Relaxed structures: In4P3Sb

One point defect at a time was put into In4P3Sb: In vacancy (site 3 of 4); Sb-on-In antisite (site 3 of 4). The perfect cell has 32 atoms. Its lattice was held, and the atoms relaxed.

A neutral In vacancy (site 3 of 4) in In4P3Sb (P3m1), 32-atom cell, spin-polarized, relaxed in PBE:
{"group": "P3m1", "cell": {"a": 8.643, "c": 14.239}, "sites": [["In", "1a", 0, 0, 0.2308], ["In", "1b", "1/3", "2/3", 0.5242], ["In", "1b", "1/3", "2/3", 0.9898], ["In", "3d", 0, 0.5, 0.2301], ["In", "3d", 0.333, 0.1665, 0.9889], ["In", "3d", 0.3341, 0.1671, 0.5316], ["In", "3d", 0.5056, 0.0112, 0.7502], ["P", "1a", 0, 0, 0.9373], ["P", "1b", "1/3", "2/3", 0.1746], ["P", "1b", "1/3", "2/3", 0.7025], ["P", "3d", 0.3152, 0.1576, 0.7073], ["P", "3d", 0.3327, 0.1663, 0.1745], ["P", "3d", 0.5, 0.0001, 0.9348], ["Sb", "1a", 0, 0, 0.4344], ["Sb", "3d", 0.5013, 0.0025, 0.434]]}

A neutral Sb-on-In antisite (site 3 of 4) in In4P3Sb (P3m1), 32-atom cell, relaxed in PBE:
{"group": "P3m1", "cell": {"a": 8.643, "c": 14.239}, "sites": [["In", "1a", 0, 0, 0.2363], ["In", "1b", "1/3", "2/3", 0.5183], ["In", "1b", "1/3", "2/3", 0.9964], ["In", "3d", 0.0017, 0.5009, 0.7585], ["In", "3d", 0.3346, 0.1673, 0.9944], ["In", "3d", 0.338, 0.169, 0.5169], ["In", "3d", 0.5002, 0.0003, 0.232], ["P", "1a", 0, 0, 0.9361], ["P", "1b", "1/3", "2/3", 0.178], ["P", "1b", "1/3", "2/3", 0.6997], ["P", "3d", 0.001, 0.5005, 0.9397], ["P", "3d", 0.3317, 0.1658, 0.1773], ["P", "3d", 0.3494, 0.1747, 0.6984], ["Sb", "1a", 0, 0, 0.4385], ["Sb", "1a", 0, 0, 0.7492], ["Sb", "3d", 0.002, 0.501, 0.4333]]}
